Relaxed structures from a DFT study of interstitial Al in GaAs (F-43m)

They can include metastable forms and reference structures, such as a clean host or a free molecule. Learned potentials proposed many of the starting structures, and made any amorphous part.

A periodic cell (AlAs27Ga27, charge +2, net moment 1 μB), relaxed in HSE06:
55
Lattice="-8.502 0 8.502 0 8.502 8.502 -8.502 8.502 0" pbc="T T T"
Ga -0.074 0.053 0.082
Ga -2.766 2.752 0.073
Ga -5.664 5.672 0.117
Ga -2.757 0.052 2.767
Ga -0.069 2.749 2.771
Ga -5.664 2.843 2.847
Ga -8.492 5.673 2.849
Ga -2.85 5.66 2.851
Ga -5.677 8.489 2.852
As -4.255 4.25 4.258
As -7.08 7.078 4.261
As -9.92 9.912 4.277
Ga -5.671 0.103 5.669
Ga -8.495 2.843 5.676
Ga -2.845 2.843 5.666
Ga -11.224 5.672 5.674
Ga -5.669 5.661 5.672
Ga -0.115 5.674 5.664
Ga -8.488 8.489 5.663
Ga -2.85 8.491 5.678
Ga -5.67 11.222 5.669
As -7.083 4.25 7.085
As -9.901 7.109 7.109
As -4.257 7.079 7.083
As -12.737 9.936 7.105
As -7.103 9.905 7.105
As -9.938 12.74 7.102
Ga -5.675 2.843 8.495
Ga -8.49 5.66 8.489
Ga -2.846 5.674 8.494
Ga -11.331 8.514 8.511
Ga -5.661 8.491 8.489
Ga -8.506 11.341 8.507
As -9.919 4.28 9.923
As -12.732 7.109 9.942
As -7.11 7.11 9.901
As -15.565 9.912 9.923
As -9.922 9.932 9.92
As -4.274 9.911 9.925
As -12.741 12.74 9.903
As -7.1 12.739 9.94
As -9.919 15.565 9.924
Ga -5.677 5.673 11.225
Ga -8.513 8.516 11.328
Ga -11.336 11.341 11.334
As -9.94 7.111 12.733
As -12.737 9.905 12.738
As -7.106 9.936 12.737
As -15.617 12.726 12.728
As -9.903 12.739 12.741
As -12.737 15.6 12.738
Al -14.175 14.171 14.172
As -9.918 9.912 15.569
As -12.723 12.724 15.621
As -15.606 15.601 15.609

A periodic cell (AlAs27Ga27, charge +1), relaxed in HSE06:
55
Lattice="-8.502 0 8.502 0 8.502 8.502 -8.502 8.502 0" pbc="T T T"
Ga -2.816 0.02 2.83
Ga -5.665 2.86 2.824
Ga -8.47 5.706 2.848
As -4.144 4.211 4.18
As -7.028 7.13 4.243
As -9.947 10.018 4.204
Ga -5.501 5.602 5.575
Ga -8.551 8.665 5.59
Ga -8.477 2.872 5.672
Ga -11.297 5.704 5.677
Ga -14.131 8.546 5.689
Ga -11.292 11.382 5.719
As -7.04 4.259 7.11
Ga -7.091 7.043 7.074
As -9.901 7.128 7.12
As -4.168 7.118 7.081
As -12.713 9.96 7.107
As -7.039 9.993 7.108
As -9.869 12.798 7.108
Ga -11.325 2.858 8.481
Ga -14.137 5.719 8.513
Ga -16.96 8.546 8.517
Ga -11.305 8.565 8.545
Ga -14.106 11.37 8.545
Ga -8.469 11.39 8.531
Ga -11.282 14.203 8.524
Al -5.589 8.558 8.562
Ga -8.577 5.593 8.658
As -12.72 7.134 9.928
As -15.545 9.961 9.937
As -9.873 9.968 9.947
As -4.208 9.979 9.939
As -12.704 12.803 9.944
As -7.05 12.809 9.931
As -9.874 15.635 9.935
As -9.976 4.207 10.009
As -7.07 7.116 9.986
Ga -14.105 8.565 11.342
Ga -11.301 5.744 11.354
Ga -8.479 8.556 11.382
Ga -16.933 11.38 11.36
Ga -11.294 11.38 11.356
Ga -14.123 14.2 11.369
As -9.871 7.127 12.781
As -12.704 9.966 12.776
As -7.045 9.963 12.78
As -15.542 12.797 12.78
As -9.879 12.801 12.769
As -12.713 15.633 12.776
Ga -11.271 8.554 14.173
Ga -14.118 11.39 14.181
Ga -16.958 14.214 14.194
As -9.871 9.962 15.604
As -12.719 12.81 15.599
As -15.547 15.636 15.603

A periodic cell (AlAs27Ga27, net moment 1 μB), relaxed in HSE06:
55
Lattice="-8.502 0 8.502 0 8.502 8.502 -8.502 8.502 0" pbc="T T T"
Ga -2.807 0.029 2.836
Ga -5.657 2.857 2.817
Ga -8.454 5.711 2.838
As -4.139 4.206 4.187
As -7.004 7.141 4.199
As -9.913 9.979 4.242
Ga -5.503 5.627 5.561
Ga -8.518 8.584 5.626
Ga -8.472 2.9 5.671
Ga -11.309 5.713 5.696
Ga -14.129 8.558 5.689
Ga -11.281 11.367 5.719
As -7.047 4.293 7.108
Ga -7.106 7.044 7.074
As -4.146 7.129 7.053
As -12.723 9.975 7.117
As -7.038 9.992 7.106
As -9.864 12.794 7.11
As -9.949 7.137 7.154
Ga -11.334 2.85 8.489
Ga -14.141 5.713 8.51
Al -5.606 8.514 8.528
Ga -16.961 8.559 8.52
Ga -14.113 11.4 8.54
Ga -8.469 11.369 8.527
Ga -11.279 14.213 8.508
Ga -11.338 8.553 8.562
Ga -8.593 5.615 8.667
As -12.73 7.124 9.926
As -4.226 9.948 9.925
As -15.539 9.976 9.93
As -9.883 9.963 9.95
As -12.699 12.82 9.947
As -7.056 12.797 9.921
As -9.873 15.634 9.931
As -9.973 4.196 10.015
As -7.082 7.134 10.001
Ga -14.094 8.556 11.318
Ga -11.303 5.738 11.353
Ga -8.48 8.557 11.4
Ga -16.935 11.364 11.376
Ga -11.29 11.387 11.358
Ga -14.135 14.21 11.37
As -9.869 7.125 12.781
As -12.696 9.963 12.766
As -7.046 9.979 12.784
As -15.535 12.789 12.785
As -9.884 12.824 12.767
As -12.716 15.636 12.775
Ga -11.244 8.559 14.171
Ga -14.114 11.37 14.182
Ga -16.955 14.212 14.192
As -9.86 9.984 15.601
As -12.726 12.799 15.596
As -15.549 15.643 15.604

A periodic cell (AlAs27Ga27, charge -1), relaxed in HSE06:
55
Lattice="-8.502 0 8.502 0 8.502 8.502 -8.502 8.502 0" pbc="T T T"
Ga -5.687 5.663 0.072
Ga -5.659 2.822 2.84
Ga -8.415 5.659 2.815
Ga -0.02 2.838 2.851
As -4.259 4.27 4.246
As -7.071 7.12 4.248
As -9.946 9.927 4.235
Ga -8.536 8.5 5.635
Ga -2.849 2.842 5.658
Ga -11.3 5.676 5.698
Ga -5.669 5.694 5.67
Ga -8.542 14.167 5.715
Ga -5.79 11.234 5.797
As -7.086 4.257 7.074
As -9.917 7.099 7.087
As -4.24 7.102 7.084
As -12.773 9.925 7.062
As -9.938 12.743 7.075
As -7.172 9.827 7.171
Ga -5.656 2.839 8.487
Ga -8.508 5.656 8.499
Ga -16.997 8.505 8.509
Ga -11.368 8.502 8.471
Ga -5.637 8.481 8.537
Ga -2.857 11.339 8.505
Ga -8.507 11.355 8.503
Ga -11.291 14.172 8.474
As -9.839 9.832 9.844
As -12.703 12.757 9.844
As -9.934 4.255 9.918
As -12.756 7.118 9.931
As -7.088 7.077 9.924
As -4.228 9.911 9.935
As -15.596 9.951 9.913
As -7.068 12.735 9.927
As -9.885 15.578 9.918
Ga -11.216 11.246 11.22
Ga -11.337 5.692 11.336
Ga -5.7 5.652 11.309
Ga -14.176 8.533 11.33
Ga -11.308 16.977 11.328
Ga -8.473 8.483 11.373
As -9.852 12.779 12.682
As -12.764 15.636 12.743
As -9.928 7.102 12.768
As -12.756 9.945 12.752
As -7.068 9.916 12.774
Al -12.758 12.723 12.764
As -15.669 12.751 12.813
Ga -8.496 11.345 14.144
Ga -11.326 8.529 14.185
Ga -14.182 16.979 14.195
As -9.906 9.947 15.597
As -12.819 12.776 15.649
As -15.594 15.579 15.614

A periodic cell (AlAs27Ga27, charge +3), relaxed in DD-RSH-CAM:
55
Lattice="-8.502 0 8.502 0 8.502 8.502 -8.502 8.502 0" pbc="T T T"
Ga -0.09 0.089 0.091
Ga -2.746 2.744 0.096
Ga -5.664 5.671 0.141
Ga -0.094 2.744 2.746
Ga -2.752 0.089 2.752
Ga -5.669 2.854 2.858
Ga -8.485 5.668 2.857
Ga -2.862 5.66 2.865
Ga -5.672 8.472 2.863
As -4.259 4.25 4.265
As -7.077 7.069 4.263
As -9.916 9.913 4.304
Ga -5.67 0.139 5.671
Ga -8.484 2.852 5.671
Ga -2.853 2.852 5.672
Ga -11.2 5.668 5.675
Ga -5.669 5.66 5.671
Ga -0.14 5.672 5.665
Ga -8.478 8.472 5.668
Ga -2.861 8.473 5.673
Ga -5.668 11.197 5.669
As -7.077 4.25 7.079
As -9.901 7.111 7.12
As -4.258 7.069 7.08
As -12.726 9.936 7.117
As -7.108 9.9 7.11
As -9.936 12.732 7.109
Ga -5.67 2.852 8.486
Ga -8.476 5.66 8.477
Ga -2.853 5.668 8.487
Ga -11.324 8.515 8.517
Ga -5.667 8.472 8.477
Ga -8.503 11.336 8.505
As -9.92 4.309 9.922
As -12.722 7.112 9.942
As -7.119 7.113 9.902
As -15.538 9.914 9.928
As -9.921 9.94 9.918
As -4.306 9.913 9.92
As -12.734 12.732 9.904
As -7.105 12.732 9.94
As -9.921 15.546 9.925
Ga -5.675 5.67 11.201
Ga -8.518 8.518 11.321
Ga -11.336 11.336 11.335
As -9.938 7.115 12.722
As -12.731 9.899 12.732
As -7.116 9.935 12.726
As -15.599 12.733 12.745
As -9.903 12.73 12.735
As -12.741 15.589 12.746
Al -14.177 14.187 14.174
As -9.924 9.915 15.54
As -12.74 12.732 15.602
As -15.602 15.594 15.606

A periodic cell (AlAs27Ga27, charge +2, net moment 1 μB), relaxed in DD-RSH-CAM:
55
Lattice="-8.502 0 8.502 0 8.502 8.502 -8.502 8.502 0" pbc="T T T"
Ga -0.074 0.053 0.081
Ga -2.767 2.752 0.072
Ga -5.664 5.672 0.118
Ga -2.758 0.052 2.767
Ga -0.069 2.749 2.771
Ga -5.665 2.843 2.848
Ga -8.491 5.672 2.85
Ga -2.851 5.66 2.852
Ga -5.677 8.488 2.853
As -4.255 4.25 4.259
As -7.079 7.077 4.261
As -9.92 9.912 4.28
Ga -5.672 0.103 5.669
Ga -8.495 2.843 5.675
Ga -2.845 2.843 5.667
Ga -11.223 5.672 5.675
Ga -5.669 5.661 5.672
Ga -0.116 5.674 5.664
Ga -8.487 8.489 5.664
Ga -2.851 8.49 5.678
Ga -5.67 11.222 5.669
As -7.083 4.25 7.084
As -9.901 7.11 7.11
As -4.257 7.078 7.082
As -12.737 9.935 7.106
As -7.104 9.905 7.106
As -9.937 12.74 7.103
Ga -5.674 2.843 8.494
Ga -8.489 5.66 8.488
Ga -2.846 5.673 8.493
Ga -11.331 8.515 8.512
Ga -5.661 8.49 8.489
Ga -8.506 11.341 8.507
As -9.919 4.282 9.923
As -12.731 7.11 9.942
As -7.111 7.112 9.901
As -15.563 9.912 9.922
As -9.922 9.934 9.92
As -4.277 9.911 9.926
As -12.741 12.74 9.904
As -7.101 12.739 9.94
As -9.919 15.562 9.924
Ga -5.678 5.673 11.225
Ga -8.514 8.517 11.327
Ga -11.336 11.341 11.334
As -9.94 7.112 12.731
As -12.736 9.905 12.737
As -7.107 9.936 12.736
As -15.616 12.727 12.728
As -9.903 12.738 12.74
As -12.737 15.6 12.738
Al -14.175 14.172 14.172
As -9.918 9.912 15.566
As -12.724 12.725 15.62
As -15.606 15.6 15.609

A periodic cell (AlAs27Ga27, charge +1), relaxed in DD-RSH-CAM:
55
Lattice="-8.502 0 8.502 0 8.502 8.502 -8.502 8.502 0" pbc="T T T"
Ga -2.818 0.018 2.828
Ga -5.667 2.857 2.821
Ga -8.468 5.708 2.85
As -4.139 4.204 4.173
As -7.026 7.13 4.25
As -9.952 10.021 4.2
Ga -5.495 5.596 5.571
Ga -8.554 8.668 5.588
Ga -8.476 2.873 5.673
Ga -11.295 5.706 5.679
Ga -14.131 8.546 5.69
Ga -11.292 11.383 5.721
As -7.04 4.267 7.11
Ga -7.09 7.044 7.075
As -9.894 7.128 7.123
As -4.178 7.122 7.084
As -12.713 9.96 7.108
As -7.035 9.985 7.112
As -9.869 12.799 7.11
Ga -11.328 2.856 8.478
Ga -14.137 5.719 8.513
Ga -16.96 8.545 8.517
Ga -11.304 8.564 8.544
Ga -14.107 11.371 8.544
Ga -8.466 11.388 8.53
Ga -11.284 14.206 8.523
Al -5.586 8.56 8.565
Ga -8.58 5.587 8.664
As -12.722 7.135 9.927
As -15.545 9.961 9.937
As -9.872 9.967 9.946
As -4.211 9.977 9.936
As -12.704 12.804 9.944
As -7.051 12.81 9.931
As -9.874 15.635 9.935
As -9.984 4.2 10.014
As -7.067 7.121 9.976
Ga -14.106 8.564 11.343
Ga -11.301 5.748 11.354
Ga -8.477 8.555 11.381
Ga -16.931 11.381 11.361
Ga -11.294 11.379 11.356
Ga -14.124 14.203 11.366
As -9.87 7.128 12.782
As -12.704 9.965 12.777
As -7.045 9.964 12.781
As -15.54 12.798 12.781
As -9.878 12.802 12.769
As -12.713 15.633 12.777
Ga -11.273 8.554 14.176
Ga -14.118 11.388 14.183
Ga -16.957 14.214 14.195
As -9.87 9.962 15.604
As -12.72 12.812 15.598
As -15.547 15.637 15.603

A periodic cell (AlAs27Ga27, net moment 1 μB), relaxed in DD-RSH-CAM:
55
Lattice="-8.502 0 8.502 0 8.502 8.502 -8.502 8.502 0" pbc="T T T"
Ga -2.81 0.029 2.833
Ga -5.659 2.854 2.814
Ga -8.454 5.713 2.838
As -4.135 4.199 4.179
As -7.003 7.14 4.207
As -9.919 9.983 4.237
Ga -5.495 5.619 5.558
Ga -8.524 8.587 5.62
Ga -8.472 2.902 5.671
Ga -11.308 5.715 5.696
Ga -14.129 8.557 5.689
Ga -11.281 11.368 5.722
As -7.047 4.299 7.108
Ga -7.104 7.042 7.077
As -4.155 7.133 7.056
As -12.725 9.976 7.116
As -7.034 9.98 7.11
As -9.863 12.795 7.112
As -9.941 7.136 7.156
Ga -11.336 2.848 8.487
Ga -14.142 5.713 8.509
Al -5.601 8.515 8.532
Ga -16.962 8.559 8.52
Ga -14.113 11.401 8.541
Ga -8.467 11.366 8.526
Ga -11.28 14.216 8.507
Ga -11.337 8.554 8.56
Ga -8.596 5.607 8.675
As -12.732 7.125 9.925
As -4.229 9.946 9.922
As -15.54 9.977 9.928
As -12.699 12.823 9.946
As -7.058 12.798 9.921
As -9.874 15.635 9.931
As -9.981 4.189 10.022
As -7.079 7.138 9.992
As -9.882 9.962 9.95
Ga -14.096 8.557 11.32
Ga -11.303 5.742 11.354
Ga -8.477 8.557 11.399
Ga -16.933 11.364 11.377
Ga -11.29 11.387 11.357
Ga -14.136 14.212 11.368
As -9.867 7.127 12.782
As -12.695 9.962 12.767
As -7.045 9.981 12.786
As -15.533 12.791 12.785
As -9.884 12.826 12.767
As -12.716 15.637 12.774
Ga -11.244 8.559 14.174
Ga -14.115 11.366 14.183
Ga -16.954 14.212 14.193
As -9.858 9.985 15.601
As -12.726 12.8 15.595
As -15.549 15.645 15.603

A periodic cell (AlAs27Ga27, charge -1), relaxed in DD-RSH-CAM:
55
Lattice="-8.502 0 8.502 0 8.502 8.502 -8.502 8.502 0" pbc="T T T"
Ga -5.684 5.664 0.07
Ga -5.657 2.82 2.841
Ga -8.414 5.66 2.819
Ga -0.022 2.843 2.851
As -4.26 4.274 4.244
As -7.065 7.123 4.248
As -9.947 9.928 4.232
Ga -8.535 8.5 5.632
Ga -2.851 2.844 5.655
Ga -11.29 5.672 5.706
Ga -5.67 5.694 5.672
Ga -0.043 5.668 5.711
Ga -5.796 11.226 5.803
As -7.088 4.259 7.074
As -9.913 7.105 7.091
As -4.24 7.105 7.081
As -12.776 9.926 7.062
As -9.94 12.746 7.074
As -7.177 9.821 7.178
Ga -5.656 2.844 8.485
Ga -8.508 5.658 8.499
Ga -16.998 8.506 8.509
Ga -11.371 8.503 8.472
Ga -5.635 8.48 8.537
Ga -2.857 11.34 8.505
Ga -8.507 11.361 8.503
Ga -11.295 14.174 8.473
As -9.832 9.826 9.839
As -9.933 4.257 9.916
As -12.756 7.12 9.935
As -7.093 7.081 9.92
As -4.226 9.912 9.935
As -15.596 9.956 9.913
As -7.065 12.737 9.93
As -12.7 12.756 9.851
As -9.884 15.577 9.919
Ga -11.21 11.238 11.214
Ga -5.71 5.647 11.301
Ga -11.335 5.692 11.335
Ga -14.176 8.539 11.33
Ga -11.31 16.97 11.329
Ga -8.473 8.482 11.376
As -9.858 12.777 12.681
As -12.763 15.615 12.744
As -9.931 7.106 12.767
As -7.069 9.917 12.777
As -12.754 9.952 12.755
As -15.662 12.749 12.817
Al -12.758 12.717 12.764
Ga -8.496 11.346 14.144
Ga -11.325 8.531 14.185
Ga -14.181 16.973 14.192
As -9.906 9.95 15.596
As -12.818 12.773 15.642
As -15.594 15.578 15.614
